Computed properties of Fe2InBi (P21)

Fe2InBi was derived from Fe2InSb (P21; itself made from CoSi by substitution) by replacing Sb by Bi.

The geometry is from PBE (420 eV cutoff) under symmetry constraints. Values from the machine-learned potential SevenNet-0 follow a separate relaxation.

Computing times, on virtual CPUs of a shared Intel Xeon (Granite Rapids) server
Method | k-points | One run
PBE | 7×7×7 | 2.1 min on 8 CPUs
SevenNet-0 | n/a | under 1 s on 1 CPU
One run is the wall time to compute the 8-atom cell from scratch, at fixed geometry with those k-points, plus any analysis of its bands, orbitals and charges, which differs between methods.

The density of states is a broadened average over interpolated bands, and can be 20% or more from the value at the Fermi level itself. Bulk Fe2InBi was computed with parallel spins. At its relaxed geometry under PBE, the lower of two antiparallel starts ends about 20 meV per magnetic atom higher, and no other order was tried.

Property | Method and value
Formation energy (eV/atom) | PBE gives 0.396, SevenNet-0 gives 0.270
Spin moment per atom (μB) | PBE gives 1.23
Volume per atom (Å³) | PBE gives 19.31, SevenNet-0 gives 18.89
Density of states at E_F (states/eV per atom) | PBE gives 0.93

It has no band gap in PBE, and the states at the Fermi level are mainly Fe d.

At 0 K, SevenNet-0 finds almost no stiffness against one strain. In PBE it is unstable against its elements.

The crystal is monoclinic (P21). Its primitive cell in POSCAR format:
Fe2InBi
1.0
5.2164 0 -0.4862
0 5.4823 0
-0.4915 0 5.4464
Fe In Bi
4 2 2
Direct
0.3279 0.1498 0.2627
0.0489 0.3993 0.9334
0.6721 0.6498 0.7373
0.9511 0.8993 0.0666
0.1139 0.7809 0.5972
0.8861 0.2809 0.4028
0.4666 0.67 0.1904
0.5334 0.17 0.8096